Crystal record: Sn2PbSi2Ge5 (C2)

This crystal was built from Sn2Si3Ge5 (C2; itself made from SiGe by substitution) by replacing 33.3% of the Si by Pb in an ordered pattern.

We optimised the atoms and lattice with plane-wave PBEsol, keeping the symmetry. We then ran r2SCAN on the result. For comparison we relaxed it with the machine-learned potential MACE-MPA-0.

Computing times, on virtual CPUs of a shared Intel Xeon (Granite Rapids) server
Method | k-points | One run
PBEsol | 7×7×5 | 3.2 min on 2 CPUs
r2SCAN | 7×7×5 | 6.6 min on 1 CPU
MACE-MPA-0 | n/a | under 1 s on 1 CPU
One run is the wall time to compute the 10-atom cell from scratch, at fixed geometry with those k-points, plus any analysis of its bands, orbitals and charges, which differs between methods.

The density of states is a broadened average over interpolated bands, and can be 20% or more from the value at the Fermi level itself. Spin-orbit coupling is left out of the properties listed below, though the crystal holds Pb.

data_Sn2PbSi2Ge5
_symmetry_space_group_name_H-M 'C2'
_symmetry_Int_Tables_number 5
_cell_length_a 13.141
_cell_length_b 5.918
_cell_length_c 9.298
_cell_angle_alpha 90
_cell_angle_beta 134.56
_cell_angle_gamma 90
loop_
_atom_site_label
_atom_site_fract_x
_atom_site_fract_y
_atom_site_fract_z
Pb1 0 0.9997 0
Si1 0.303 0.4986 0.4082
Ge1 0.1213 0.7426 0.3295
Ge2 0.2101 0.2791 0.12
Ge3 0 0.2091 0.5
Sn1 0.4047 0.0003 0.2111

Band gap (eV): PBEsol gives 0.00, r2SCAN gives 0.14
Formation energy (eV/atom): PBEsol gives 0.095, MACE-MPA-0 gives 0.109
Volume per atom (Å³): PBEsol gives 25.76, MACE-MPA-0 gives 26.25
Bulk modulus (GPa): MACE-MPA-0 gives 49
Density of states within 0.4 eV of E_F (states/eV per atom): PBEsol gives 0.06

It has no band gap in PBEsol. The tight-binding model GFN1-xTB disagrees on the bulk modulus, giving 68 GPa.

At 0 K, MACE-MPA-0 finds no imaginary vibration in a supercell of 40 atoms. In PBEsol it is unstable against its elements.